Relaxed structures from a DFT study of interstitial C in HfS2 (P-3m1)

They can include metastable forms and reference structures, such as a clean host or a free molecule. Learned potentials proposed many of the starting structures, and made any amorphous part.

A periodic cell (CHf18S36, charge -2), relaxed in DD-RSH-CAM:
55
Lattice="10.8913 0 0 5.4457 9.4321 0 0 0 11.7602" pbc="T T T"
Hf 7.369 0.053 0.047
Hf 11.012 0.218 0.188
Hf 9.332 3.124 0.189
C 11.318 2.331 0.896
S 3.685 2.178 1.292
S 12.814 5.232 1.288
S 7.203 2.131 1.434
S 5.516 5.271 1.37
S 14.533 8.3 1.426
S 10.95 8.409 1.408
S 9.188 5.317 1.456
S 7.392 8.425 1.458
S 10.27 1.722 2.074
S 1.723 1.009 4.483
S 5.393 1 4.49
S 7.212 4.144 4.469
S 10.799 4.143 4.484
S 3.554 4.158 4.456
S 5.372 7.333 4.465
S 9.011 7.308 4.455
S 12.629 7.33 4.484
S 8.963 0.998 4.585
Hf 5.377 3.116 5.889
Hf 12.634 3.111 5.9
Hf 10.819 6.248 5.89
Hf 7.19 6.256 5.873
Hf 14.454 6.258 5.881
Hf 8.998 9.4 5.896
Hf 8.996 3.112 5.968
Hf 12.614 9.383 5.992
Hf 16.265 9.393 5.96
S 3.562 2.067 7.321
S 5.379 5.215 7.308
S 8.996 5.235 7.338
S 12.642 5.211 7.319
S 7.203 8.333 7.337
S 7.159 2.082 7.375
S 10.835 2.071 7.366
S 10.782 8.33 7.36
S 14.456 8.318 7.372
S 1.915 0.954 10.193
S 3.808 4.279 10.168
S 10.866 4.312 10.193
S 5.554 1.049 10.276
S 9.157 7.374 10.306
S 12.773 7.413 10.274
S 9.164 1.088 10.408
S 7.452 4.215 10.364
S 5.57 7.473 10.361
Hf 12.693 3.128 11.44
Hf 5.529 3.189 11.647
Hf 3.717 6.321 11.645
Hf 3.707 0.07 11.727
Hf 7.333 6.323 11.713
Hf 10.996 6.309 11.724

A periodic cell (CHf18S36), relaxed in DD-RSH-CAM:
55
Lattice="10.8913 0 0 5.4457 9.4321 0 0 0 11.7602" pbc="T T T"
Hf 9.144 3.115 0.035
C 11.105 2.009 0.866
S 3.597 2.099 1.339
S 12.729 5.154 1.346
S 7.232 2.073 1.417
S 5.469 5.228 1.405
S 9.097 5.273 1.416
S 7.25 8.405 1.361
S 10.908 8.374 1.406
S 14.602 8.406 1.366
S 10.348 2.369 2.26
S 5.454 1.043 4.476
S 1.782 1.065 4.487
S 3.607 4.193 4.469
S 7.286 4.176 4.483
S 9.083 7.334 4.473
S 5.433 7.358 4.47
S 12.682 7.352 4.502
S 9.045 1.049 4.566
S 10.871 4.21 4.555
Hf 3.617 0.01 5.884
Hf 5.435 3.154 5.888
Hf 12.704 3.157 5.945
Hf 7.249 6.293 5.882
Hf 14.518 6.291 5.899
Hf 9.054 3.152 6.009
Hf 10.88 6.305 5.957
Hf 12.679 9.429 5.967
Hf 16.325 9.427 5.952
S 3.637 2.093 7.336
S 5.444 5.243 7.322
S 7.269 8.376 7.335
S 7.216 2.108 7.382
S 10.899 2.093 7.384
S 9.043 5.271 7.376
S 12.717 5.256 7.365
S 10.853 8.4 7.377
S 14.513 8.365 7.369
S 1.905 0.984 10.158
S 3.706 4.221 10.236
S 5.472 7.282 10.248
S 5.48 1.034 10.287
S 9.06 1.067 10.286
S 7.32 4.162 10.322
S 10.855 4.211 10.255
S 9.102 7.315 10.291
S 12.736 7.329 10.306
Hf 1.846 3.102 11.538
Hf 5.504 9.429 11.592
Hf 5.476 3.135 11.71
Hf 3.655 6.276 11.741
Hf 7.283 6.269 11.719
Hf 10.919 6.273 11.73
Hf 9.11 9.416 11.715
Hf 12.734 9.423 11.744

A periodic cell (CHf18S36, charge +1, atomic moments summing to 0.6 μB), relaxed in r2SCAN+rVV10:
55
Lattice="10.8913 0 0 5.4457 9.4321 0 0 0 11.7602" pbc="T T T"
Hf 7.242 0.013 0.006
Hf 5.436 3.157 0.025
Hf 9.045 3.164 0.043
Hf 7.235 6.294 0.024
Hf 10.868 6.301 0.006
Hf 10.831 0.023 0.168
Hf 12.654 3.166 0.171
S 3.641 2.057 1.44
S 5.419 5.254 1.441
S 7.299 8.399 1.439
S 10.855 8.406 1.413
S 7.237 2.093 1.459
S 9.06 5.264 1.454
S 12.693 5.278 1.482
S 14.481 8.358 1.479
S 10.828 2.125 1.557
S 1.81 1.057 4.414
S 5.461 1.064 4.425
S 9.057 1.067 4.447
S 3.637 4.196 4.439
S 7.278 4.189 4.434
S 10.87 4.207 4.444
S 5.445 7.331 4.433
S 9.079 7.325 4.42
S 12.702 7.344 4.457
Hf 10.87 0.005 5.824
Hf 12.689 3.165 5.829
Hf 7.266 6.268 5.849
Hf 9.088 9.428 5.791
Hf 7.258 0.001 5.891
Hf 9.083 3.144 5.911
Hf 5.473 3.16 5.853
Hf 10.892 6.296 5.891
Hf 14.519 6.294 5.882
S 3.63 2.102 7.271
S 7.252 2.102 7.314
S 10.909 2.084 7.299
S 5.456 5.242 7.297
S 9.066 5.248 7.316
S 12.705 5.235 7.303
S 7.254 8.384 7.262
S 10.861 8.405 7.3
S 14.531 8.394 7.302
S 2.383 0.713 9.416
S 5.492 1.087 10.317
S 9.06 7.292 10.318
S 12.693 7.339 10.336
S 9.114 1.059 10.39
S 3.558 4.147 10.381
S 7.252 4.199 10.351
S 10.915 4.16 10.39
S 5.435 7.409 10.377
C 1.664 1.128 10.767
Hf 3.628 0.01 11.693
Hf 14.515 6.281 11.726
